Relaxed structures: CoIn6Bi2

Films of CoIn6Bi2 with (10-10) faces were cut to different thicknesses. Each has the bulk's composition, and bare surfaces. Indices refer to the conventional cell of the ordered crystal (P-62m). The in-plane lattice was held at the bulk's, and all atoms relaxed.

CoIn6Bi2 (P-62m), relaxed in PBEsol:
{"group": "P-62m", "cell": {"a": 7.986, "c": 4.025}, "sites": [["Bi", "2d", "1/3", "2/3", 0.5], ["Co", "1a", 0, 0, 0], ["In", "3f", 0, 0.3467, 0], ["In", "3g", 0, 0.7717, 0.5]]}

CoIn6Bi2 (P-62m), relaxed in r2SCAN+rVV10:
{"group": "P-62m", "cell": {"a": 7.893, "c": 4.171}, "sites": [["Bi", "2d", "1/3", "2/3", 0.5], ["Co", "1a", 0, 0, 0], ["In", "3f", 0, 0.3447, 0], ["In", "3g", 0, 0.7739, 0.5]]}

The (10-10) surface of CoIn6Bi2 (P-62m), 6.9 Å film, relaxed in r2SCAN:
9
Lattice="7.9364 0 0 0 4.2104 0 0 0 17.7981" pbc="T T F"
Bi 0.104 2.105 6.58
In 2.515 0 6.65
In 4.846 2.105 7.344
Co 4.008 0 8.899
In 6.798 0 8.899
In 2.042 2.105 8.899
In 4.846 2.105 10.454
In 2.515 0 11.148
Bi 0.104 2.105 11.218

The (10-10) surface of CoIn6Bi2 (P-62m), 6.9 Å film, relaxed in PBEsol:
9
Lattice="7.977 0 0 0 4.0339 0 0 0 17.7981" pbc="T T F"
In 2.562 0 6.582
Bi 0.072 2.017 6.59
In 4.882 2.017 7.331
Co 3.999 0 8.899
In 6.842 0 8.899
In 2.046 2.017 8.899
In 4.882 2.017 10.467
In 2.562 0 11.216
Bi 0.072 2.017 11.208

The (10-10) surface of CoIn6Bi2 (P-62m), 6.9 Å film, relaxed in r2SCAN+rVV10:
9
Lattice="7.8926 0 0 0 4.171 0 0 0 17.7981" pbc="T T F"
In 2.514 0 6.642
Bi 0.093 2.085 6.583
In 4.821 2.085 7.345
Co 3.979 0 8.899
In 6.762 0 8.899
In 2.028 2.085 8.899
In 4.821 2.085 10.454
In 2.514 0 11.157
Bi 0.093 2.085 11.215

The (10-10) surface of CoIn6Bi2 (P-62m), 13.8 Å film, relaxed in r2SCAN:
18
Lattice="7.9364 0 0 0 4.2104 0 0 0 24.7122" pbc="T T F"
In 2.495 0 6.624
Bi 0.009 2.105 6.761
In 4.655 2.105 7.094
In 6.54 0 8.467
Co 3.971 0 9.017
In 2.179 2.105 8.995
In 5.045 2.105 10.318
In 2.742 0 11.346
Bi 0.141 2.105 11.355
In 6.71 0 13.367
Bi 4.109 2.105 13.358
In 1.077 2.105 14.394
Co 0.002 0 15.695
In 6.147 2.105 15.718
In 2.572 0 16.245
In 0.687 2.105 17.618
Bi 3.978 2.105 17.951
In 6.463 0 18.088

The (10-10) surface of CoIn6Bi2 (P-62m), 13.8 Å film, relaxed in PBEsol:
18
Lattice="7.977 0 0 0 4.0339 0 0 0 24.7122" pbc="T T F"
In 2.591 0 6.599
Bi 0.026 2.017 6.788
In 4.815 2.017 7.274
In 6.712 0 8.815
In 2.189 2.017 8.964
Co 3.998 0 9.069
In 4.945 2.017 10.512
Bi 0.025 2.017 11.184
In 2.619 0 11.381
In 6.608 0 13.331
Bi 4.013 2.017 13.528
In 0.956 2.017 14.201
Co 0.009 0 15.643
In 6.177 2.017 15.748
In 2.723 0 15.897
In 0.827 2.017 17.439
Bi 4.015 2.017 17.924
In 6.579 0 18.113

The (10-10) surface of CoIn6Bi2 (P-62m), 13.8 Å film, relaxed in r2SCAN+rVV10:
18
Lattice="7.8926 0 0 0 4.171 0 0 0 24.7122" pbc="T T F"
In 2.538 0 6.659
Bi 0.013 2.085 6.788
In 4.712 2.085 7.216
In 6.597 0 8.704
In 2.159 2.085 8.993
Co 3.949 0 9.059
In 4.936 2.085 10.411
Bi 0.07 2.085 11.274
In 2.65 0 11.358
In 6.596 0 13.354
Bi 4.016 2.085 13.438
In 0.99 2.085 14.301
Co 0.002 0 15.653
In 6.105 2.085 15.719
In 2.651 0 16.008
In 0.766 2.085 17.496
Bi 3.959 2.085 17.924
In 6.485 0 18.053

The (10-10) surface of CoIn6Bi2 (P-62m), 20.7 Å film, relaxed in r2SCAN (doubtful: the cells may differ in a second way, such as a distortion that only some of them made, so their differences needn't come from the stated change):
27
Lattice="7.9364 0 0 0 4.2104 0 0 0 31.6264" pbc="T T F"
Bi 7.633 2.105 6.929
In 2.095 0 6.953
In 4.293 2.105 7.254
In 6.191 0 8.646
Co 3.623 0 9.247
In 1.874 2.105 9.274
In 4.727 2.105 10.467
Bi 7.653 2.105 11.35
In 2.606 0 11.693
In 7.178 0 13.549
Bi 4.637 2.105 13.646
In 1.574 2.105 14.142
Co 0.659 0 15.813
In 3.329 0 15.813
In 6.888 2.105 15.813
In 1.574 2.105 17.484
Bi 4.637 2.105 17.98
In 7.178 0 18.078
In 2.606 0 19.934
Bi 7.653 2.105 20.277
In 4.727 2.105 21.16
Co 3.623 0 22.379
In 1.874 2.105 22.352
In 6.191 0 22.981
In 4.293 2.105 24.373
In 2.095 0 24.673
Bi 7.633 2.105 24.697

The (10-10) surface of CoIn6Bi2 (P-62m), 20.7 Å film, relaxed in PBEsol (doubtful: the cells may differ in a second way, such as a distortion that only some of them made, so their differences needn't come from the stated change):
27
Lattice="7.977 0 0 0 4.0339 0 0 0 31.6264" pbc="T T F"
In 2.218 0 6.818
Bi 7.682 2.017 6.917
In 4.46 2.017 7.391
In 6.366 0 8.919
Co 3.655 0 9.221
In 1.86 2.017 9.184
In 4.659 2.017 10.584
Bi 7.668 2.017 11.252
In 2.477 0 11.672
In 7.16 0 13.544
Bi 4.641 2.017 13.673
In 1.549 2.017 14.119
Co 0.655 0 15.813
In 3.33 0 15.813
In 6.882 2.017 15.813
In 1.549 2.017 17.507
Bi 4.641 2.017 17.953
In 7.16 0 18.082
In 2.477 0 19.955
Bi 7.668 2.017 20.375
In 4.659 2.017 21.042
Co 3.655 0 22.405
In 1.86 2.017 22.442
In 6.366 0 22.708
In 4.46 2.017 24.235
Bi 7.682 2.017 24.71
In 2.218 0 24.808

The (10-10) surface of CoIn6Bi2 (P-62m), 20.7 Å film, relaxed in r2SCAN+rVV10 (doubtful: the cells may differ in a second way, such as a distortion that only some of them made, so their differences needn't come from the stated change):
27
Lattice="7.8926 0 0 0 4.171 0 0 0 31.6264" pbc="T T F"
In 2.136 0 6.964
Bi 7.607 2.085 6.967
In 4.346 2.085 7.38
In 6.25 0 8.849
Co 3.614 0 9.269
In 1.853 2.085 9.275
In 4.649 2.085 10.552
Bi 7.598 2.085 11.331
In 2.519 0 11.698
In 7.091 0 13.564
Bi 4.599 2.085 13.669
In 1.543 2.085 14.14
Co 0.644 0 15.813
In 3.297 0 15.813
In 6.84 2.085 15.813
In 1.543 2.085 17.486
Bi 4.599 2.085 17.957
In 7.091 0 18.063
In 2.519 0 19.928
Bi 7.598 2.085 20.296
In 4.649 2.085 21.075
Co 3.614 0 22.357
In 1.853 2.085 22.351
In 6.25 0 22.777
In 4.346 2.085 24.246
In 2.136 0 24.662
Bi 7.607 2.085 24.66
